Li3CoP2O8 (P21/m)

The starting structure is that of Li3FeP2O8 (P21/m), with Fe replaced by Co.

Method
VASP relaxed the atoms and the lattice in PBE+U, with PBE PAW potentials (Li_sv, O, P, Co), a 520 eV cutoff, Gaussian smearing of 0.05 eV, U = 3.32 eV on Co d and 5×4×2 k-points along the computed cell's own vectors. r2SCAN was run once at that geometry, with no U, from the same starting spins. The spins are collinear and spin–orbit coupling is left out, so no moment has an orbital part. An atom's moment is the part within a sphere round it, so the atoms' moments needn't add up to the cell's. In a test, such moments on V to Ni lay typically 0.2 to 0.4 μB from measured ordered moments. In a test, a search of spin orders like the one below ended with antiparallel spins for three in four known antiferromagnets, and with parallel ones for seven in eight ferromagnets.

Computing times, on virtual CPUs of a shared Intel Xeon server
Method | k-points | Work | Runs | Total CPU time
PBE+U (VASP) | 5×4×2 | 1 cell of 28 atoms, relaxed | 12 | 3.7 h
r2SCAN (VASP) | 5×4×2 | 1 cell of 28 atoms, fixed geometry | 1 | 46 min
A total includes any relaxation, mostly from another method's geometry, and further runs for band edges, spin states, other properties or references, whose cells and meshes can differ.

The PBE+U formation energy is against the pure elements, each relaxed by the same method but with no U on Co. It includes the fitted corrections of Wang et al. (2021) that the Materials Project uses: −0.687 eV for each O and −1.638 eV for each Co. In a test on known compounds, such values lay typically 0.05 eV per atom from measured enthalpies, and over 0.18 in one case of ten. It doesn't show whether the crystal is stable against other compounds.

Structure
The crystal is monoclinic (P21/m). Its 28-atom cell in POSCAR format:
Li3CoP2O8
1.0
4.7115 0 0.0244
0 5.8948 0
-0.0321 0 10.1607
Li O P Co
6 16 4 2
Direct
0 0.5 0
0 0 0
0.5199 0.75 0.7837
0.4801 0.25 0.2163
0.5 0.5 0.5
0.5 0 0.5
0.3083 0.75 0.9592
0.6917 0.25 0.0408
0.2564 0.25 0.8896
0.7436 0.75 0.1104
0.7393 0.75 0.5881
0.2607 0.25 0.4119
0.7946 0.25 0.5468
0.2054 0.75 0.4532
0.7281 0.4549 0.8241
0.7281 0.0451 0.8241
0.2719 0.9549 0.1759
0.2719 0.5451 0.1759
0.1921 0.9628 0.6642
0.1921 0.5372 0.6642
0.8079 0.4628 0.3358
0.8079 0.0372 0.3358
0.5854 0.25 0.8981
0.4146 0.75 0.1019
0.0606 0.75 0.5933
0.9394 0.25 0.4067
0.9874 0.75 0.2818
0.0126 0.25 0.7182

Spin moments in μB, in the same order of atoms:
PBE+U: 0.00 0.00 0.00 0.00 0.00 0.00 0.02 −0.02 −0.08 0.08 −0.01 0.01 −0.06 0.06 −0.12 −0.12 0.12 0.12 −0.12 −0.12 0.12 0.12 0.00 0.00 0.00 0.00 3.09 −3.09
r2SCAN: 0.00 0.00 0.00 0.00 0.00 0.00 0.02 −0.02 −0.08 0.08 −0.01 0.01 −0.07 0.07 −0.13 −0.13 0.13 0.13 −0.13 −0.13 0.13 0.13 0.00 0.00 0.00 0.00 3.06 −3.06

Results
Net spin moment of the 28-atom cell: PBE+U gives 0.00 μB, r2SCAN gives 0.00 μB
Formation energy: PBE+U gives −2.476 eV/atom
Volume: PBE+U gives 10.08 Å³ per atom

In PBE+U the state given has antiparallel spins that cancel, and a gap at the computed k-points. Its spins started with sizes of 4 μB on Co. The crystal was first relaxed from a start with parallel spins, and one other pattern of signs was then tried at that geometry. That lay 25 meV per atom of Co below the first state, so it was relaxed in its turn and is the one given. The first had parallel spins, with a net moment of 8.00 μB for this cell. An order that wasn't tried may lie lower. The same was done from low starting moments on Co, which ended 33 meV per atom higher, with no moment on Co. The relaxation kept the symmetry of the atoms and their starting spins. Any distortions of under 0.02 Å were then averaged out.